Relaxed structures: Hf7ZrN8

The amount of C in Hf7ZrN8 was varied, by putting it in place of one N atom (site 4 of 4) in cells of 48 and 16 atoms. In each cell the atoms and the lattice relaxed.

C substituting for N (site 4 of 4) in Hf7ZrN8 (P-6m2), 4.17% C, relaxed in PBEsol (VASP):
{"group": "P31m", "cell": {"a": 5.421, "c": 21.564}, "sites": [["C", "1a", 0, 0, 0.4377], ["Hf", "3c", 0, 0.3331, 0.6249], ["Hf", "3c", 0, 0.3333, 0.8744], ["Hf", "3c", 0, 0.3333, 0.1257], ["Hf", "3c", 0, 0.3338, 0.3757], ["Hf", "3c", 0, 0.6661, 0.4996], ["Hf", "3c", 0, 0.6667, 0.7495], ["Hf", "3c", 0, 0.6669, 0.2504], ["N", "1a", 0, 0, 0.0639], ["N", "1a", 0, 0, 0.1878], ["N", "1a", 0, 0, 0.3118], ["N", "1a", 0, 0, 0.5635], ["N", "1a", 0, 0, 0.6876], ["N", "1a", 0, 0, 0.8118], ["N", "1a", 0, 0, 0.9359], ["N", "2b", "1/3", "2/3", 0.0639], ["N", "2b", "1/3", "2/3", 0.188], ["N", "2b", "1/3", "2/3", 0.3124], ["N", "2b", "1/3", "2/3", 0.4377], ["N", "2b", "1/3", "2/3", 0.5629], ["N", "2b", "1/3", "2/3", 0.6874], ["N", "2b", "1/3", "2/3", 0.8118], ["N", "2b", "1/3", "2/3", 0.9359], ["Zr", "3c", 0, "2/3", 0.9999]]}

C substituting for N (site 4 of 4) in Hf7ZrN8 (P-6m2), 12.5% C, relaxed in PBEsol (VASP):
16
Lattice="1.5687 0 2.717 -3.1373 0 0 0 -21.608 0" pbc="T T T"
N 0 -20.225 0
N 0 -17.555 0
N 0 -14.877 0
N 0 -12.211 0
C 0 -9.457 0
N 0 -6.702 0
N 0 -4.037 0
N 0 -1.368 0
Hf -1.569 -18.9 0.906
Hf -1.569 -13.514 0.906
Hf -1.569 -8.131 0.906
Hf -1.569 -2.711 0.906
Zr 0 -21.599 1.811
Hf 0 -16.202 1.811
Hf 0 -10.783 1.811
Hf 0 -5.396 1.811
